Relaxed structures: TiGe3O8

Biaxial strain was applied to TiGe3O8 in the (010) plane. Positive strain is tensile. Indices refer to the conventional cell of the ordered crystal (C2/m). The atoms and the rest of the lattice relaxed, so that the only stress is the imposed one.

TiGe3O8 (C2/m), -1% biaxial strain in the (010) plane, relaxed in r2SCAN (VASP):
{"group": "C2/m", "cell": {"a": 8.825, "b": 5.855, "c": 4.416, "beta": 90.24}, "sites": [["Ge", "2d", 0, 0.5, 0.5], ["Ge", "4e", 0.25, 0.25, 0], ["O", "4i", 0.1531, 0.5, 0.2015], ["O", "4i", 0.1537, 0, 0.1834], ["O", "8j", 0.0989, 0.2559, 0.6976], ["Ti", "2c", 0, 0, 0.5]]}

TiGe3O8 (C2/m), -1% biaxial strain in the (010) plane, relaxed in PBEsol (VASP):
{"group": "C2/m", "cell": {"a": 8.841, "b": 5.864, "c": 4.422, "beta": 90.19}, "sites": [["Ge", "2d", 0, 0.5, 0.5], ["Ge", "4e", 0.25, 0.25, 0], ["O", "4i", 0.153, 0.5, 0.2015], ["O", "4i", 0.1538, 0, 0.1843], ["O", "8j", 0.0985, 0.2547, 0.6971], ["Ti", "2c", 0, 0, 0.5]]}

TiGe3O8 (C2/m), +1% biaxial strain in the (010) plane, relaxed in r2SCAN (VASP):
{"group": "C2/m", "cell": {"a": 9.003, "b": 5.779, "c": 4.506, "beta": 90.24}, "sites": [["Ge", "2d", 0, 0.5, 0.5], ["Ge", "4e", 0.25, 0.25, 0], ["O", "4i", 0.1537, 0.5, 0.1999], ["O", "4i", 0.1543, 0, 0.1832], ["O", "8j", 0.0984, 0.2556, 0.6969], ["Ti", "2c", 0, 0, 0.5]]}

TiGe3O8 (C2/m), +1% biaxial strain in the (010) plane, relaxed in PBEsol (VASP):
{"group": "C2/m", "cell": {"a": 9.02, "b": 5.787, "c": 4.511, "beta": 90.19}, "sites": [["Ge", "2d", 0, 0.5, 0.5], ["Ge", "4e", 0.25, 0.25, 0], ["O", "4i", 0.1536, 0.5, 0.1997], ["O", "4i", 0.1543, 0, 0.184], ["O", "8j", 0.0981, 0.2543, 0.6963], ["Ti", "2c", 0, 0, 0.5]]}

TiGe3O8 (C2/m), +2% biaxial strain in the (010) plane, relaxed in r2SCAN (VASP):
{"group": "C2/m", "cell": {"a": 9.092, "b": 5.746, "c": 4.55, "beta": 90.24}, "sites": [["Ge", "2d", 0, 0.5, 0.5], ["Ge", "4e", 0.25, 0.25, 0], ["O", "4i", 0.1541, 0.5, 0.1986], ["O", "4i", 0.1546, 0, 0.1826], ["O", "8j", 0.0981, 0.2555, 0.696], ["Ti", "2c", 0, 0, 0.5]]}

TiGe3O8 (C2/m), +2% biaxial strain in the (010) plane, relaxed in PBEsol (VASP):
{"group": "C2/m", "cell": {"a": 9.109, "b": 5.753, "c": 4.556, "beta": 90.19}, "sites": [["Ge", "2d", 0, 0.5, 0.5], ["Ge", "4e", 0.25, 0.25, 0], ["O", "4i", 0.154, 0.5, 0.1985], ["O", "4i", 0.1546, 0, 0.1834], ["O", "8j", 0.0978, 0.2542, 0.6955], ["Ti", "2c", 0, 0, 0.5]]}

TiGe3O8 (C2/m), +2% biaxial strain in the (010) plane, other dimensions held, relaxed in r2SCAN (VASP):
{"group": "C2/m", "cell": {"a": 9.092, "b": 5.815, "c": 4.55, "beta": 90.24}, "sites": [["Ge", "2d", 0, 0.5, 0.5], ["Ge", "4e", 0.25, 0.25, 0], ["O", "4i", 0.1541, 0.5, 0.1986], ["O", "4i", 0.1548, 0, 0.1823], ["O", "8j", 0.0979, 0.2555, 0.6956], ["Ti", "2c", 0, 0, 0.5]]}

TiGe3O8 (C2/m), +2% biaxial strain in the (010) plane, other dimensions held, relaxed in PBEsol (VASP):
{"group": "C2/m", "cell": {"a": 9.109, "b": 5.824, "c": 4.556, "beta": 90.19}, "sites": [["Ge", "2d", 0, 0.5, 0.5], ["Ge", "4e", 0.25, 0.25, 0], ["O", "4i", 0.154, 0.5, 0.1984], ["O", "4i", 0.1549, 0, 0.1831], ["O", "8j", 0.0975, 0.2541, 0.6949], ["Ti", "2c", 0, 0, 0.5]]}
